Relaxed structures: PbSeO3

Biaxial strain was applied to PbSeO3 in the (001) plane. Positive strain is tensile. The atoms and the rest of the lattice relaxed, so that the only stress is the imposed one.

PbSeO3 (P21/m), -1.6% biaxial strain in the (001) plane, relaxed in rVV10:
{"group": "P2_1/m", "cell": {"a": 4.461, "b": 5.521, "c": 6.756, "beta": 106.09}, "sites": [["O", "2e", 0.3176, 0.25, 0.8867], ["O", "4f", 0.192, 0.51, 0.3347], ["Pb", "2e", 0.3506, 0.75, 0.6956], ["Se", "2e", 0.0833, 0.75, 0.1606]]}

PbSeO3 (P21/m), -0.8% biaxial strain in the (001) plane, relaxed in rVV10:
{"group": "P2_1/m", "cell": {"a": 4.497, "b": 5.566, "c": 6.728, "beta": 106.45}, "sites": [["O", "2e", 0.3155, 0.25, 0.8871], ["O", "4f", 0.1927, 0.5108, 0.3339], ["Pb", "2e", 0.3536, 0.75, 0.6958], ["Se", "2e", 0.0825, 0.75, 0.1595]]}

PbSeO3 (P21/m), +0.8% biaxial strain in the (001) plane, relaxed in rVV10:
{"group": "P2_1/m", "cell": {"a": 4.57, "b": 5.656, "c": 6.672, "beta": 107.0}, "sites": [["O", "2e", 0.3094, 0.25, 0.8876], ["O", "4f", 0.1956, 0.5128, 0.3324], ["Pb", "2e", 0.361, 0.75, 0.6967], ["Se", "2e", 0.0827, 0.75, 0.1574]]}

PbSeO3 (P21/m), +1.6% biaxial strain in the (001) plane, relaxed in rVV10:
{"group": "P2_1/m", "cell": {"a": 4.606, "b": 5.701, "c": 6.645, "beta": 107.22}, "sites": [["O", "2e", 0.305, 0.25, 0.888], ["O", "4f", 0.1983, 0.5141, 0.3319], ["Pb", "2e", 0.3657, 0.75, 0.697], ["Se", "2e", 0.0842, 0.75, 0.1563]]}

PbSeO3 (P21/m), +1.6% biaxial strain in the (001) plane, other dimensions held, relaxed in rVV10:
{"group": "P2_1/m", "cell": {"a": 4.606, "b": 5.701, "c": 6.706, "beta": 107.0}, "sites": [["O", "2e", 0.3029, 0.25, 0.8893], ["O", "4f", 0.1981, 0.5145, 0.3327], ["Pb", "2e", 0.3678, 0.75, 0.6965], ["Se", "2e", 0.0865, 0.75, 0.158]]}
